Relaxed structures: Sn2GeSiO8

A uniaxial stress strained Sn2GeSiO8 along [100]. Positive strain is tensile. Indices refer to the conventional cell of the ordered crystal (Pmmm). The atoms and the rest of the lattice relaxed, so that the only stress is the imposed one.

Sn2GeSiO8 (Pmmm), unstable to distortion according to a learned potential, relaxed in PBE (VASP):
{"group": "Pmmm", "cell": {"a": 3.032, "b": 6.54, "c": 6.559}, "sites": [["Ge", "1f", 0.5, 0.5, 0], ["O", "2o", 0.5, 0.2097, 0], ["O", "2p", 0.5, 0.3262, 0.5], ["O", "2q", 0, 0, 0.3031], ["O", "2r", 0, 0.5, 0.2008], ["Si", "1g", 0, 0.5, 0.5], ["Sn", "1a", 0, 0, 0], ["Sn", "1d", 0.5, 0, 0.5]]}

Sn2GeSiO8 (Pmmm), -1.6% uniaxial strain along [100], relaxed in PBE (VASP):
{"group": "Pmmm", "cell": {"a": 2.983, "b": 6.575, "c": 6.604}, "sites": [["Ge", "1f", 0.5, 0.5, 0], ["O", "2o", 0.5, 0.21, 0], ["O", "2p", 0.5, 0.3269, 0.5], ["O", "2q", 0, 0, 0.3023], ["O", "2r", 0, 0.5, 0.1993], ["Si", "1g", 0, 0.5, 0.5], ["Sn", "1a", 0, 0, 0], ["Sn", "1d", 0.5, 0, 0.5]]}

Sn2GeSiO8 (Pmmm), -0.8% uniaxial strain along [100], relaxed in PBE (VASP):
{"group": "Pmmm", "cell": {"a": 3.008, "b": 6.557, "c": 6.581}, "sites": [["Ge", "1f", 0.5, 0.5, 0], ["O", "2o", 0.5, 0.2099, 0], ["O", "2p", 0.5, 0.3266, 0.5], ["O", "2q", 0, 0, 0.3027], ["O", "2r", 0, 0.5, 0.2], ["Si", "1g", 0, 0.5, 0.5], ["Sn", "1a", 0, 0, 0], ["Sn", "1d", 0.5, 0, 0.5]]}

Sn2GeSiO8 (Pmmm), +0.8% uniaxial strain along [100], relaxed in PBE (VASP):
{"group": "Pmmm", "cell": {"a": 3.056, "b": 6.523, "c": 6.537}, "sites": [["Ge", "1f", 0.5, 0.5, 0], ["O", "2o", 0.5, 0.2096, 0], ["O", "2p", 0.5, 0.3259, 0.5], ["O", "2q", 0, 0, 0.3035], ["O", "2r", 0, 0.5, 0.2015], ["Si", "1g", 0, 0.5, 0.5], ["Sn", "1a", 0, 0, 0], ["Sn", "1d", 0.5, 0, 0.5]]}

Sn2GeSiO8 (Pmmm), +1.6% uniaxial strain along [100], relaxed in PBE (VASP):
{"group": "Pmmm", "cell": {"a": 3.081, "b": 6.506, "c": 6.515}, "sites": [["Ge", "1f", 0.5, 0.5, 0], ["O", "2o", 0.5, 0.2095, 0], ["O", "2p", 0.5, 0.3255, 0.5], ["O", "2q", 0, 0, 0.3039], ["O", "2r", 0, 0.5, 0.2022], ["Si", "1g", 0, 0.5, 0.5], ["Sn", "1a", 0, 0, 0], ["Sn", "1d", 0.5, 0, 0.5]]}

Sn2GeSiO8 (Pmmm), +1.6% uniaxial strain along [100], other dimensions held, relaxed in PBE (VASP):
{"group": "Pmmm", "cell": {"a": 3.081, "b": 6.54, "c": 6.559}, "sites": [["Ge", "1f", 0.5, 0.5, 0], ["O", "2o", 0.5, 0.2091, 0], ["O", "2p", 0.5, 0.326, 0.5], ["O", "2q", 0, 0, 0.3039], ["O", "2r", 0, 0.5, 0.2014], ["Si", "1g", 0, 0.5, 0.5], ["Sn", "1a", 0, 0, 0], ["Sn", "1d", 0.5, 0, 0.5]]}
